Relaxed structures: Ti3Al

In Ti3Al, one Al atom in 6 was replaced by Ag or Au. All runs used one cell of 24 atoms, in which the atoms and the lattice relaxed.

Ti3Al (P63/mmc), relaxed in mBEEF (VASP):
{"group": "P6_3/mmc", "cell": {"a": 5.725, "c": 4.616}, "sites": [["Al", "2c", "1/3", "2/3", 0.25], ["Ti", "6h", 0.1692, 0.3384, 0.75]]}

Ag substituting for Al in Ti3Al (P63/mmc), 1 in 6, relaxed in r2SCAN (VASP):
{"group": "R32", "cell": {"a": 9.945, "c": 13.987}, "sites": [["Ag", "3b", 0, 0, 0.5], ["Al", "6c", 0, 0, 0.1663], ["Al", "9d", 0, 0.3338, 0], ["Ti", "9d", 0, 0.8361, 0], ["Ti", "9e", 0, 0.496, 0.5], ["Ti", "18f", 0.0001, 0.8351, 0.3307], ["Ti", "18f", 0.0031, 0.4972, 0.833]]}

Ag substituting for Al in Ti3Al (P63/mmc), 1 in 6, relaxed in PBEsol (VASP):
{"group": "R32", "cell": {"a": 9.832, "c": 13.889}, "sites": [["Ag", "3b", 0, 0, 0.5], ["Al", "6c", 0, 0, 0.1662], ["Al", "9d", 0, 0.3339, 0], ["Ti", "9d", 0, 0.8354, 0], ["Ti", "9e", 0, 0.4962, 0.5], ["Ti", "18f", 0, 0.8345, 0.3307], ["Ti", "18f", 0.003, 0.498, 0.833]]}

Ag substituting for Al in Ti3Al (P63/mmc), 1 in 6, relaxed in mBEEF (VASP):
{"group": "R32", "cell": {"a": 9.903, "c": 13.952}, "sites": [["Ag", "3b", 0, 0, 0.5], ["Al", "6c", 0, 0, 0.1666], ["Al", "9d", 0, 0.3336, 0], ["Ti", "9d", 0, 0.8352, 0], ["Ti", "9e", 0, 0.4972, 0.5], ["Ti", "18f", 0.0002, 0.8343, 0.3307], ["Ti", "18f", 0.0033, 0.4977, 0.833]]}

Au substituting for Al in Ti3Al (P63/mmc), 1 in 6, relaxed in r2SCAN (VASP):
{"group": "R32", "cell": {"a": 9.934, "c": 13.985}, "sites": [["Al", "6c", 0, 0, 0.1661], ["Al", "9d", 0, 0.3333, 0], ["Au", "3b", 0, 0, 0.5], ["Ti", "9d", 0, 0.8356, 0], ["Ti", "9e", 0, 0.4959, 0.5], ["Ti", "18f", 0.0011, 0.8362, 0.3308], ["Ti", "18f", 0.0019, 0.4966, 0.8328]]}

Au substituting for Al in Ti3Al (P63/mmc), 1 in 6, relaxed in PBEsol (VASP):
{"group": "R32", "cell": {"a": 9.824, "c": 13.885}, "sites": [["Al", "6c", 0, 0, 0.1659], ["Al", "9d", 0, 0.3333, 0], ["Au", "3b", 0, 0, 0.5], ["Ti", "9d", 0, 0.835, 0], ["Ti", "9e", 0, 0.4962, 0.5], ["Ti", "18f", 0.0008, 0.8356, 0.3309], ["Ti", "18f", 0.002, 0.4973, 0.8329]]}

Au substituting for Al in Ti3Al (P63/mmc), 1 in 6, relaxed in mBEEF (VASP):
{"group": "R32", "cell": {"a": 9.888, "c": 13.945}, "sites": [["Al", "6c", 0, 0, 0.1663], ["Al", "9d", 0, 0.3331, 0], ["Au", "3b", 0, 0, 0.5], ["Ti", "9d", 0, 0.8348, 0], ["Ti", "9e", 0, 0.497, 0.5], ["Ti", "18f", 0.001, 0.8355, 0.331], ["Ti", "18f", 0.0019, 0.497, 0.8329]]}
